Relaxed structures: Cs2AgInCl6

Hydrostatic pressure was applied to Cs2AgInCl6. The atoms and the lattice relaxed at each pressure.

Cs2AgInCl6 (Fm-3m), at 0.5 GPa, relaxed in PBE (VASP):
{"group": "Fm-3m", "cell": {"a": 10.587}, "sites": [["Ag", "4b", 0, 0, 0.5], ["Cl", "24e", 0, 0, 0.2419], ["Cs", "8c", 0.25, 0.25, 0.25], ["In", "4a", 0, 0, 0]]}

Cs2AgInCl6 (Fm-3m), at 1 GPa, relaxed in PBE (VASP):
{"group": "Fm-3m", "cell": {"a": 10.527}, "sites": [["Ag", "4b", 0, 0, 0.5], ["Cl", "24e", 0, 0, 0.2425], ["Cs", "8c", 0.25, 0.25, 0.25], ["In", "4a", 0, 0, 0]]}

Cs2AgInCl6 (Fm-3m), at 1.5 GPa, relaxed in PBE (VASP):
{"group": "Fm-3m", "cell": {"a": 10.472}, "sites": [["Ag", "4b", 0, 0, 0.5], ["Cl", "24e", 0, 0, 0.243], ["Cs", "8c", 0.25, 0.25, 0.25], ["In", "4a", 0, 0, 0]]}

Cs2AgInCl6 (Fm-3m), at 2 GPa, relaxed in PBE (VASP):
{"group": "Fm-3m", "cell": {"a": 10.422}, "sites": [["Ag", "4b", 0, 0, 0.5], ["Cl", "24e", 0, 0, 0.2435], ["Cs", "8c", 0.25, 0.25, 0.25], ["In", "4a", 0, 0, 0]]}
